Relaxed structures: Zr4NbGa3

The amount of Ta in Zr4NbGa3 was varied, by putting it in place of one Zr atom in cells of 48, 32 and 16 atoms. In each cell the atoms and the lattice relaxed.

Ta substituting for Zr in Zr4NbGa3 (I4/mcm), 4.17% Ta, relaxed in r2SCAN:
48
Lattice="0.004 10.752 0 10.7483 0.004 0 -5.3761 -5.378 -7.942" pbc="T T T"
Zr -3.032 -4.483 -7.9
Zr 4.533 -2.998 -7.893
Ga -3.664 -1.708 -7.911
Ga 3.678 1.701 -7.941
Zr -4.501 3.022 -7.932
Zr 3.016 4.51 -7.937
Ga -0.013 -0.003 -6.618
Nb 5.386 -0.008 -6.615
Nb -0.006 5.393 -6.618
Ga 5.377 5.386 -6.603
Ta 6.207 -3.074 -5.295
Zr 0.865 -2.366 -5.295
Ga 3.708 -1.729 -5.295
Zr -2.421 -0.917 -5.295
Zr 2.357 0.85 -5.295
Ga 7.08 1.698 -5.295
Zr -0.871 2.364 -5.295
Zr 4.495 3.002 -5.295
Ga 1.694 3.674 -5.295
Zr -3.012 4.511 -5.295
Zr 3.023 6.247 -5.295
Ga -1.751 7.088 -5.295
Ga -0.013 -0.003 -3.971
Nb 5.386 -0.008 -3.974
Nb -0.006 5.393 -3.971
Ga 5.377 5.386 -3.986
Ga 7.084 -1.705 -2.679
Zr 6.248 3.026 -2.657
Zr 3.016 4.51 -2.652
Zr 7.72 6.273 -2.689
Zr 4.537 7.754 -2.696
Zr 2.362 -0.866 -2.635
Zr 8.379 0.874 -2.643
Ga 3.678 1.702 -2.648
Zr 0.876 2.362 -2.638
Ga -1.701 3.682 -2.642
Ga 1.717 7.083 -2.648
Zr -0.85 8.39 -2.629
Ga -0.001 0.012 -1.313
Nb 5.39 -0.003 -1.328
Nb 0.018 5.371 -1.32
Ga 5.375 5.39 -1.334
Ga 7.09 1.709 0.001
Zr 4.522 3.016 -0.018
Zr 7.738 4.512 -0.013
Zr 3.007 6.248 -0.005
Zr 6.252 7.74 -0.009
Ga 3.675 9.06 -0.005

Ta substituting for Zr in Zr4NbGa3 (I4/mcm), 4.17% Ta, relaxed in PBEsol:
48
Lattice="0.0047 10.666 0 10.664 0.0047 0 -5.3343 -5.3354 -7.8403" pbc="T T T"
Zr -2.998 -4.451 -7.806
Zr 4.492 -2.971 -7.798
Ga -3.633 -1.703 -7.807
Zr -4.467 2.991 -7.832
Zr 2.99 4.475 -7.838
Ga -0.01 -0.001 -6.533
Nb 5.343 -0.011 -6.53
Nb -0.007 5.349 -6.533
Ga 5.337 5.347 -6.521
Ta 6.159 -3.031 -5.227
Zr 0.856 -2.355 -5.227
Ga 3.669 -1.719 -5.227
Zr -2.397 -0.903 -5.227
Zr 2.35 0.845 -5.227
Ga 7.028 1.689 -5.227
Zr -0.863 2.353 -5.227
Zr 4.461 2.979 -5.227
Ga 1.686 3.641 -5.227
Zr -2.984 4.476 -5.227
Zr 2.992 6.197 -5.227
Ga -1.739 7.035 -5.227
Ga -0.01 -0.001 -3.921
Nb 5.343 -0.011 -3.924
Nb -0.007 5.349 -3.921
Ga 5.337 5.347 -3.933
Zr 4.497 7.695 -2.656
Ga 7.031 -1.698 -2.647
Zr 2.35 -0.86 -2.604
Zr 8.307 0.866 -2.61
Ga 3.645 1.691 -2.614
Zr 0.869 2.353 -2.605
Zr 6.197 2.996 -2.622
Ga -1.692 3.646 -2.608
Zr 2.99 4.475 -2.616
Zr 7.67 6.219 -2.648
Ga 1.707 7.029 -2.612
Zr -0.843 8.319 -2.596
Ga 0.001 0.013 -1.299
Nb 5.344 -0.005 -1.31
Nb 0.015 5.326 -1.303
Ga 5.335 5.348 -1.314
Ga 7.036 1.699 -0.001
Zr 4.486 2.988 -0.017
Zr 7.685 4.476 -0.009
Zr 2.977 6.196 -0.004
Ga 8.979 7.026 0
Zr 6.203 7.688 -0.008
Ga 3.643 8.981 -0.006

Ta substituting for Zr in Zr4NbGa3 (I4/mcm), 4.17% Ta, relaxed in HSE06:
48
Lattice="0.0018 10.7397 0 10.7351 0.0018 0 -5.3685 -5.3708 -7.9459" pbc="T T T"
Zr -3.039 -4.476 -7.897
Ga 1.715 -3.661 -7.944
Zr 4.534 -2.991 -7.894
Ga -3.657 -1.703 -7.919
Ga 3.676 1.701 -7.943
Zr -4.495 3.025 -7.937
Zr 3.005 4.506 -7.944
Ga -0.018 -0.007 -6.622
Nb 5.388 -0.003 -6.624
Nb -0.001 5.39 -6.625
Ga 5.364 5.371 -6.608
Ta 6.205 -3.085 -5.297
Zr 0.871 -2.357 -5.297
Ga 3.711 -1.724 -5.297
Zr -2.43 -0.915 -5.297
Zr 2.339 0.843 -5.297
Ga 7.068 1.696 -5.297
Zr -0.869 2.358 -5.297
Zr 4.486 2.987 -5.297
Ga 1.688 3.67 -5.297
Zr -3.009 4.505 -5.297
Zr 3.02 6.235 -5.297
Ga -1.74 7.079 -5.297
Ga -0.018 -0.007 -3.972
Nb 5.388 -0.003 -3.971
Nb -0.001 5.39 -3.97
Ga 5.364 5.371 -3.987
Ga 7.078 -1.701 -2.676
Ga 3.676 1.701 -2.651
Zr 6.24 3.027 -2.658
Zr 3.005 4.506 -2.65
Zr 7.698 6.265 -2.697
Ga 1.717 7.078 -2.651
Zr 4.536 7.749 -2.7
Zr 2.356 -0.859 -2.632
Zr 8.369 0.871 -2.649
Zr 0.872 2.348 -2.641
Ga -1.698 3.683 -2.643
Zr -0.848 8.374 -2.632
Ga -0.008 0.01 -1.314
Nb 5.393 0 -1.329
Nb 0.027 5.369 -1.32
Ga 5.361 5.381 -1.335
Zr 4.519 3.005 -0.016
Zr 7.724 4.512 -0.017
Zr 3.002 6.24 0
Zr 6.241 7.719 -0.008
Ga 3.671 9.053 -0.006

Ta substituting for Zr in Zr4NbGa3 (I4/mcm), 6.25% Ta, relaxed in r2SCAN:
32
Lattice="-5.3734 -5.3762 2.6456 -5.3648 5.3699 -2.6407 0.0047 0.0016 -10.5693" pbc="T T T"
Ga -3.65 1.704 -10.566
Zr -6.227 3.01 -10.574
Zr -8.395 0.892 -10.527
Nb -5.373 0.017 -9.242
Zr -6.208 -3.002 -7.881
Ga -3.671 -1.699 -7.895
Zr -8.381 -0.865 -7.924
Zr -2.347 0.867 -7.928
Ga -7.117 1.71 -7.918
Zr -4.496 3.012 -7.927
Ga -5.369 -5.363 -6.588
Nb -5.371 0.007 -6.602
Ga -0.007 0.003 -6.611
Ta -4.537 -3.079 -5.277
Ga -7.033 -1.728 -5.281
Zr -2.416 -0.91 -5.291
Zr -8.394 0.867 -5.316
Ga -3.649 1.701 -5.284
Zr -6.213 3.004 -5.273
Nb -5.342 -0.016 -3.966
Ga -0.011 0.005 -3.973
Zr -6.21 -3 -2.685
Ga -3.654 -1.719 -2.673
Zr -8.375 -0.866 -2.634
Zr -2.367 0.867 -2.643
Ga -7.059 1.696 -2.646
Zr -4.495 3.024 -2.634
Nb -5.347 -0.013 -1.323
Zr -4.494 -3.016 -0.002
Ga -7.072 -1.696 0.002
Zr -2.354 -0.868 0.004
Ga -5.372 -5.361 1.326

Ta substituting for Zr in Zr4NbGa3 (I4/mcm), 6.25% Ta, relaxed in PBEsol:
32
Lattice="-5.3324 -5.3344 2.6089 -5.3246 5.3273 -2.6075 0.0014 0.0013 -10.4302" pbc="T T T"
Zr -8.324 0.88 -10.398
Ga -3.624 1.694 -10.429
Zr -6.181 2.985 -10.437
Nb -5.336 0.012 -9.121
Zr -6.168 -2.975 -7.785
Ga -3.642 -1.694 -7.79
Zr -8.315 -0.857 -7.823
Zr -2.341 0.86 -7.823
Ga -7.067 1.699 -7.816
Zr -4.467 2.982 -7.825
Ga -5.329 -5.317 -6.506
Nb -5.332 0.001 -6.516
Ta -4.503 -3.036 -5.212
Ga -6.99 -1.721 -5.214
Zr -2.391 -0.897 -5.221
Zr -8.321 0.856 -5.243
Ga -3.62 1.689 -5.215
Zr -6.169 2.978 -5.204
Ga -5.338 -5.326 -3.915
Nb -5.308 -0.021 -3.916
Ga -0.008 0.007 -3.918
Zr -6.168 -2.974 -2.646
Ga -3.626 -1.713 -2.642
Zr -8.307 -0.863 -2.604
Zr -2.357 0.857 -2.607
Ga -7.012 1.684 -2.612
Zr -4.464 2.993 -2.601
Nb -5.312 -0.014 -1.306
Zr -4.461 -2.982 -0.003
Ga -7.023 -1.691 0.001
Zr -2.341 -0.861 0.005
Ga -5.331 -5.319 1.306

Ta substituting for Zr in Zr4NbGa3 (I4/mcm), 6.25% Ta, relaxed in HSE06:
32
Lattice="-5.3661 -5.3698 2.657 -5.3559 5.3668 -2.6423 0.0144 0.0089 -10.5804" pbc="T T T"
Ga -3.633 1.712 -10.573
Zr -6.212 3.008 -10.58
Zr -8.388 0.902 -10.518
Nb -5.356 0.034 -9.252
Ga 0.006 0.011 -9.242
Zr -6.183 -2.993 -7.875
Ga -3.66 -1.683 -7.905
Zr -8.361 -0.859 -7.923
Zr -2.333 0.868 -7.935
Ga -7.095 1.719 -7.921
Zr -4.475 3.022 -7.933
Nb -5.354 0.025 -6.607
Ga -0.008 -0.001 -6.616
Ta -4.523 -3.082 -5.269
Ga -7.009 -1.716 -5.277
Zr -2.424 -0.902 -5.297
Zr -8.392 0.868 -5.316
Ga -3.637 1.711 -5.289
Zr -6.195 2.993 -5.283
Nb -5.31 -0.006 -3.96
Ga -0.016 0.005 -3.978
Zr -6.192 -2.987 -2.683
Ga -3.641 -1.716 -2.667
Zr -8.366 -0.851 -2.626
Zr -2.364 0.868 -2.647
Ga -7.04 1.699 -2.647
Zr -4.487 3.032 -2.635
Nb -5.326 -0.016 -1.319
Zr -4.488 -3.025 0.007
Ga -7.062 -1.689 0.007
Zr -2.355 -0.866 -0.002
Ga -5.37 -5.357 1.335

Ta substituting for Zr in Zr4NbGa3 (I4/mcm), 12.5% Ta, relaxed in r2SCAN:
16
Lattice="0 0 5.265 5.3571 5.3636 2.6325 -5.3476 5.3541 2.6325" pbc="T T T"
Ga -0.011 0.019 1.32
Ta 0.845 2.293 2.632
Ga -1.654 3.64 2.632
Zr 2.952 4.457 2.632
Ga -0.011 0.019 3.945
Nb 0.02 5.357 3.949
Zr -0.816 2.379 5.265
Ga 1.709 3.654 5.265
Zr -3 4.505 5.265
Zr 3.004 6.231 5.265
Ga -1.731 7.064 5.265
Zr 0.877 8.385 5.265
Nb 0.02 5.357 6.581
Zr -3.03 6.246 7.897
Ga 1.728 7.061 7.897
Zr -0.835 8.357 7.897

Ta substituting for Zr in Zr4NbGa3 (I4/mcm), 12.5% Ta, relaxed in PBEsol:
16
Lattice="0 0 5.199 5.3202 5.3246 2.5995 -5.3057 5.3101 2.5995" pbc="T T T"
Ga -0.007 0.023 1.303
Ta 0.839 2.292 2.6
Ga -1.647 3.607 2.6
Zr 2.939 4.428 2.6
Ga -0.007 0.023 3.896
Nb 0.02 5.312 3.899
Zr -0.815 2.363 5.199
Ga 1.699 3.618 5.199
Zr -2.97 4.467 5.199
Zr 2.977 6.182 5.199
Ga -1.717 7.009 5.199
Zr 0.87 8.312 5.199
Nb 0.02 5.312 6.499
Zr -2.992 6.193 7.799
Ga 1.719 7.009 7.799
Zr -0.826 8.293 7.799

Ta substituting for Zr in Zr4NbGa3 (I4/mcm), 12.5% Ta, relaxed in HSE06:
16
Lattice="0 0 5.2647 5.3468 5.3537 2.6323 -5.3482 5.355 2.6323" pbc="T T T"
Ta 0.845 2.276 2.632
Ga -1.649 3.64 2.632
Zr 2.928 4.454 2.632
Nb 0.03 5.357 3.952
Ga 5.324 5.367 3.951
Zr -0.813 2.382 5.265
Ga 1.706 3.649 5.265
Zr -3.011 4.51 5.265
Zr 2.991 6.219 5.265
Ga -1.724 7.064 5.265
Zr 0.877 8.394 5.265
Nb 0.03 5.357 6.578
Ga 5.324 5.367 6.578
Zr -3.051 6.239 7.897
Ga 1.721 7.059 7.897
Zr -0.843 8.335 7.897
